Relaxed structures: LaNiO4

In LaNiO4, every Ni atom was replaced by Pd or Pt. Each began in the structure of LaNiO4, and the atoms and the lattice relaxed within its symmetry.

LaNiO4 (P-1), spin-polarized, relaxed in r2SCAN:
{"group": "P-1", "cell": {"a": 4.0, "b": 4.036, "c": 5.644, "alpha": 72.61, "beta": 74.1, "gamma": 63.57}, "sites": [["La", "1a", 0, 0, 0], ["Ni", "1h", 0.5, 0.5, 0.5], ["O", "2i", 0.0019, 0.1725, 0.5154], ["O", "2i", 0.3844, 0.3842, 0.8344]]}

LaPdO4 (P-1), unstable to distortion according to a learned potential, relaxed in r2SCAN:
{"group": "P-1", "cell": {"a": 3.937, "b": 3.997, "c": 6.104, "alpha": 71.75, "beta": 76.66, "gamma": 68.02}, "sites": [["La", "1a", 0, 0, 0], ["O", "2i", 0.0155, 0.8597, 0.4495], ["O", "2i", 0.366, 0.4025, 0.8446], ["Pd", "1h", 0.5, 0.5, 0.5]]}

LaPdO4 (P-1), unstable to distortion according to a learned potential, relaxed in HSE06:
{"group": "P-1", "cell": {"a": 3.942, "b": 3.993, "c": 6.185, "alpha": 90.44, "beta": 107.7, "gamma": 112.03}, "sites": [["La", "1a", 0, 0, 0], ["O", "2i", 0.2555, 0.6416, 0.8392], ["O", "2i", 0.3143, 0.9497, 0.4361], ["Pd", "1g", 0, 0.5, 0.5]]}

LaPtO4 (P-1), unstable to distortion according to a learned potential, relaxed in HSE06:
{"group": "P-1", "cell": {"a": 3.934, "b": 4.171, "c": 6.133, "alpha": 90.98, "beta": 107.82, "gamma": 112.86}, "sites": [["La", "1a", 0, 0, 0], ["O", "2i", 0.264, 0.6586, 0.8419], ["O", "2i", 0.3082, 0.9337, 0.4317], ["Pt", "1g", 0, 0.5, 0.5]]}

LaPtO4 (P-1), held on the lattice of LaNiO4, relaxed in r2SCAN:
{"group": "P-1", "cell": {"a": 4.001, "b": 4.037, "c": 5.646, "alpha": 72.58, "beta": 74.07, "gamma": 63.55}, "sites": [["La", "1a", 0, 0, 0], ["O", "2i", 0.0121, 0.1661, 0.5185], ["O", "2i", 0.3704, 0.3754, 0.8641], ["Pt", "1h", 0.5, 0.5, 0.5]]}

LaPtO4 (P-1), held on the lattice of LaNiO4, relaxed in HSE06:
{"group": "P-1", "cell": {"a": 3.984, "b": 4.027, "c": 5.743, "alpha": 71.58, "beta": 74.38, "gamma": 63.44}, "sites": [["La", "1a", 0, 0, 0], ["O", "2i", 0.0022, 0.8469, 0.4663], ["O", "2i", 0.3621, 0.387, 0.8594], ["Pt", "1h", 0.5, 0.5, 0.5]]}
